Magnetic moments of Rb2TaVO6 (C2/m)

The starting structure is that of RbTaO3 (C2/m), with the Ta on one of its sites replaced by V.

Method
VASP relaxed the atoms and the lattice in PBE+U, with PBE PAW potentials (O, V_pv, Rb_sv, Ta_pv), a 520 eV cutoff, Gaussian smearing of 0.05 eV, U = 3.25 eV on V d and 4×4×3 k-points along the computed cell's own vectors. r2SCAN was run once at that geometry, with no U, from the same starting spins. The spins are collinear and spin–orbit coupling is left out, so no moment has an orbital part. An atom's moment is the part within a sphere round it, so the atoms' moments needn't add up to the cell's.

Computing times, on virtual CPUs of a shared Intel Xeon server
Method | k-points | Work | Runs | Total CPU time
PBE+U (VASP) | 4×4×3 | 1 cell of 20 atoms, relaxed | 5 | 89 min
r2SCAN (VASP) | 4×4×3 | 1 cell of 20 atoms, fixed geometry | 1 | 51 min
A total includes any relaxation, mostly from another method's geometry, and further runs for band edges, spin states, other properties or references, whose cells and meshes can differ.

The PBE+U formation energy is against the pure elements, each relaxed by the same method but with no U on V. It includes the fitted corrections of Wang et al. (2021) that the Materials Project uses: −0.687 eV for each O and −1.700 eV for each V. In a test on known compounds, such values lay typically 0.05 eV per atom from measured enthalpies, and over 0.18 in one case of ten. It doesn't show whether the crystal is stable against other compounds.

Results
Net spin moment of the 20-atom cell: PBE+U gives 0.00 μB, r2SCAN gives 0.01 μB
Formation energy: PBE+U gives −2.646 eV/atom
Volume: PBE+U gives 16.26 Å³ per atom

In PBE+U the state given has no atom with a moment of 0.1 μB or more, and a gap at the computed k-points. Its spins started with sizes of 3 μB on V. The crystal was first relaxed from a start with parallel spins, and one other pattern of signs was then tried at that geometry. That ended with much the same moments as the first. An order that wasn't tried may lie lower. The relaxation kept the symmetry of the atoms and their starting spins. Any distortions of under 0.02 Å were then averaged out.

Structure
The crystal is monoclinic, C2/m (No. 12), with a = 9.525 Å, b = 8.319 Å, c = 8.238 Å, β = 94.9°. These and the sites are of the conventional cell, and the computed one has 20 atoms.

Element | Site | Position | Spin moment in PBE+U (μB) | Spin moment in r2SCAN (μB)
O | 4i | 0.8816, 0, 0.0516 | 0.00 | 0.00
O | 8j | 0.3863, 0.1666, 0.0922 | 0.00 | 0.00
O | 4i | 0.3263, 0, 0.4002 | 0.00 | 0.00
O | 8j | 0.1132, 0.1703, 0.2041 | 0.00 | 0.00
V | 4g | 0, 0.1896, 0 | 0.00 | 0.00
Rb | 4i | 0.6640, 0, 0.2383 | 0.00 | 0.00
Rb | 4h | 0, 0.2301, 1/2 | 0.00 | 0.00
Ta | 4i | 0.2551, 0, 0.1847 | 0.00 | 0.00